CuPSe (Pmn21)

This crystal was built from CoPSe (Pmn21) by replacing Co by Cu.

r2SCAN: meta-GGA DFT (our DFT code), gave the structure
PBEsol: plane-wave DFT (our DFT code), relaxed for itself

Computing times, on virtual CPUs of a shared AMD EPYC server
Method | k-points | One run
r2SCAN (our DFT code) | 11×9×7 | 1.9 min on 1 CPU
PBEsol (our DFT code) | 11×9×7 | 74 s on 1 CPU
revTPSS (VASP) | 11×9×7 | not given
HSE06 (our DFT code) | 9×7×6 | 1.8 min on 6 CPUs
PBEsol+DMFT (w2dynamics) | 10×8×6 | not given
One run is the wall time to compute the 6-atom cell from scratch, at fixed geometry with those k-points, plus any analysis of its bands, orbitals and charges, which differs between methods. DMFT's k-points and times are for primitive cells, which can have fewer atoms, and one run covers its bands and all the iterations of its loop.

The formation energy's elemental references include orthorhombic P. The plasma energy is the unscreened one, from the bands' slopes on the Fermi surface, which was sampled on a fine grid of its own, and not on the k-mesh. It is not the plasmon's energy, which is shifted by transitions between bands. Among metals that have been measured, Drude fits to optical data mostly come within 10% of such values for simple and noble metals. They are up to about 40% lower for transition metals and their compounds, and lower still for strongly correlated ones. The mean over directions is a root mean square. The resistivity is only the part that phonons cause in a perfect, ordered crystal, by the Boltzmann equation with harmonic phonons and no thermal expansion. In tests, half of 74 compounds measured 1.1 to 2 times r2SCAN's value, or 1.2 to 2.1 times PBEsol's, in part from their defects. A quarter measured more, carbides often several times as much, and a few about a third less than was computed. The mean over directions is the inverse of the mean conductivity, and is near a polycrystal's value.

The crystal is orthorhombic (Pmn21). Its primitive cell in extended XYZ format, in Å:
6
Lattice="3.5994 0 0 0 5.0322 0 0 0 5.8604" pbc="T T T"
P 0 0.343 2.226
P 1.8 4.689 5.156
Cu 0 1.065 5.845
Cu 1.8 3.967 2.915
Se 0 2.093 3.572
Se 1.8 2.939 0.641

At 0 K, r2SCAN finds no imaginary vibration in a supercell of 144 atoms.

Formation energy (eV/atom): r2SCAN gives −0.033, PBEsol gives −0.037
Volume per atom (Å³): r2SCAN gives 17.69, PBEsol gives 17.00
Resistivity from phonons at 300 K (mean over directions), in μΩ cm: r2SCAN gives 26.3, PBEsol gives 29.2
Drude plasma energy (mean over directions), in eV: r2SCAN gives 4.41, PBEsol gives 4.44

It has no band gap in r2SCAN, and the states at the Fermi level are mainly P p, Se p and Cu d. It has none in HSE06 either. VdW-DF2 in the program VASP disagrees on the volume per atom, giving 20.98 Å³. Dynamical mean-field theory (PBEsol+DMFT in w2dynamics; U = 9.4 eV and J = 0.98 eV on Cu d; a static U of 2 eV on P p and 3 eV on Se p) describes the paramagnet at 600 K. Such results depend on U and J, and some true Mott insulators stay metals. The paramagnet is a Fermi liquid. It has a mass enhancement of 1.0 and no large unscreened d moment.